Relaxed structures: Ba2OTe

One point defect at a time was put into strained Ba2OTe: O vacancy; Te vacancy. The perfect cell has 36 atoms. Its lattice was held, and the atoms relaxed.

Ba2OTe (C2/m), under +0.75% of biaxial strain in the (11-20) plane (on the ordered crystal's own axes), relaxed in PBE (VASP):
{"group": "C2/m", "cell": {"a": 7.649, "b": 4.336, "c": 7.971, "beta": 108.66}, "sites": [["Ba", "4i", 0.2269, 0.5, 0.1977], ["O", "2a", 0, 0, 0], ["Te", "2d", 0, 0.5, 0.5]]}

A neutral O vacancy in Ba2OTe (C2/m), under +0.75% of biaxial strain in the (11-20) plane (on the ordered crystal's own axes), 36-atom cell, spin-polarized, relaxed in PBE (VASP):
{"group": "C2/m", "cell": {"a": 15.318, "b": 13.008, "c": 12.691, "beta": 116.94}, "sites": [["Ba", "4i", 0.0369, 0, 0.265], ["Ba", "4i", 0.1406, 0.5, 0.0836], ["Ba", "4i", 0.1862, 0.5, 0.5772], ["Ba", "8j", 0.0221, 0.3364, 0.247], ["Ba", "8j", 0.1516, 0.1827, 0.0976], ["Ba", "8j", 0.194, 0.1671, 0.5845], ["O", "4g", 0, 0.342, 0], ["O", "4i", 0.1647, 0.5, 0.3328], ["O", "8j", 0.1704, 0.1712, 0.3318], ["Te", "2c", 0, 0, 0.5], ["Te", "4h", 0, 0.331, 0.5], ["Te", "4i", 0.1718, 0.5, 0.8344], ["Te", "8j", 0.1601, 0.1609, 0.8343]]}

A neutral Te vacancy in Ba2OTe (C2/m), under +0.75% of biaxial strain in the (11-20) plane (on the ordered crystal's own axes), 36-atom cell, spin-polarized, relaxed in PBE (VASP):
{"group": "C2/m", "cell": {"a": 15.318, "b": 13.008, "c": 12.691, "beta": 116.94}, "sites": [["Ba", "4i", 0.0333, 0.5, 0.2539], ["Ba", "4i", 0.1411, 0, 0.0844], ["Ba", "4i", 0.1847, 0, 0.5772], ["Ba", "8j", 0.0246, 0.1681, 0.2486], ["Ba", "8j", 0.1414, 0.333, 0.0776], ["Ba", "8j", 0.1947, 0.3359, 0.5765], ["O", "2b", 0, 0.5, 0], ["O", "4g", 0, 0.1728, 0], ["O", "4i", 0.1708, 0, 0.3439], ["O", "8j", 0.1673, 0.336, 0.3477], ["Te", "4h", 0, 0.1756, 0.5], ["Te", "4i", 0.1652, 0, 0.8338], ["Te", "8j", 0.1639, 0.3372, 0.8256]]}
